Magnetic moments of Na2Ni2B2O7 (Cc)

The starting structure is that of Na2Al2B2O7 (Cc), with Al replaced by Ni.

VASP relaxed the atoms and the lattice in PBE+U, with PBE PAW potentials (B, O, Na_pv, Ni_pv), a 520 eV cutoff, Gaussian smearing of 0.05 eV, U = 6.2 eV on Ni d and 5×5×2 k-points along the computed cell's own vectors. r2SCAN was run once at that geometry, with no U, from the same starting spins. The spins are collinear and spin–orbit coupling is left out, so no moment has an orbital part. An atom's moment is the part within a sphere round it, so the atoms' moments needn't add up to the cell's. In a test, such moments on V to Ni lay typically 0.2 to 0.4 μB from measured ordered moments. In a test, a search of spin orders like the one below ended with antiparallel spins for three in four known antiferromagnets, and with parallel ones for seven in eight ferromagnets.

Computing times, on virtual CPUs of a shared server
Method | k-points | Work | Runs | Total CPU time
PBE+U (VASP) | 5×5×2 | 1 cell of 26 atoms, relaxed | 22 | 19 h
r2SCAN (VASP) | 5×5×2 | 1 cell of 26 atoms, fixed geometry | 1 | 97 min
A total includes any relaxation, mostly from another method's geometry, and further runs for band edges, spin states, other properties or references, whose cells and meshes can differ.

The PBE+U formation energy is against the pure elements, each relaxed by the same method but with no U on Ni. It includes the fitted corrections of Wang et al. (2021) that the Materials Project uses: −0.687 eV for each O and −2.541 eV for each Ni. In a test on known compounds, such values lay typically 0.05 eV per atom from measured enthalpies, and over 0.18 in one case of ten. It doesn't show whether the crystal is stable against other compounds.

The crystal is monoclinic (Cc). Its 26-atom cell in fractional coordinates:
a, b, c = 4.902, 4.902, 15.284 Å; α, β, γ = 89.72°, 89.72°, 119.66°
B 0.6756 0.3823 0.607
B 0.3823 0.6756 0.107
B 0.2887 0.6722 0.3935
B 0.6722 0.2887 0.8935
O 0.1882 0.594 0.7501
O 0.594 0.1882 0.2501
O 0.2957 0.3964 0.3824
O 0.0082 0.674 0.3812
O 0.5495 0.9477 0.4192
O 0.674 0.0082 0.8812
O 0.3964 0.2957 0.8824
O 0.9477 0.5495 0.9192
O 0.6748 0.6645 0.6156
O 0.9544 0.3964 0.5821
O 0.3999 0.1042 0.6208
O 0.3964 0.9544 0.0821
O 0.6645 0.6748 0.1156
O 0.1042 0.3999 0.1208
Na 0.9916 0.0113 0.4988
Na 0.0113 0.9916 0.9988
Na 0.0348 0.0203 0.7498
Na 0.0203 0.0348 0.2498
Ni 0.6925 0.3174 0.1377
Ni 0.3174 0.6925 0.6377
Ni 0.3158 0.6259 0.8618
Ni 0.6259 0.3158 0.3618

Spin moments in μB, in the same order of atoms:
PBE+U: 0.01 0.01 −0.01 −0.01 −0.01 −0.01 −0.14 −0.17 −0.16 −0.17 −0.14 −0.16 0.17 0.16 0.15 0.16 0.17 0.15 0.00 0.00 0.00 0.00 2.06 2.06 −2.06 −2.06
r2SCAN: 0.00 0.00 0.00 0.00 −0.01 −0.01 −0.17 −0.20 −0.19 −0.20 −0.17 −0.19 0.20 0.19 0.18 0.19 0.20 0.18 0.00 0.00 0.00 0.00 1.88 1.88 −1.88 −1.88

Net spin moment of the 26-atom cell: PBE+U gives 0.00 μB, r2SCAN gives 0.00 μB
Formation energy: PBE+U gives −1.902 eV/atom
Volume: PBE+U gives 12.28 Å³ per atom

In PBE+U the state given has antiparallel spins that cancel, and a gap at the computed k-points. Its spins started with sizes of 3 μB on Ni. The crystal was first relaxed from a start with parallel spins, and two other patterns of signs were then tried at that geometry. The lower lay 67 meV per atom of Ni below the first state, so it was relaxed in its turn and is the one given. The first had parallel spins, with a net moment of 12.00 μB for this cell. An order that wasn't tried may lie lower. The relaxation kept the symmetry of the atoms and their starting spins. Any distortions of under 0.02 Å were then averaged out.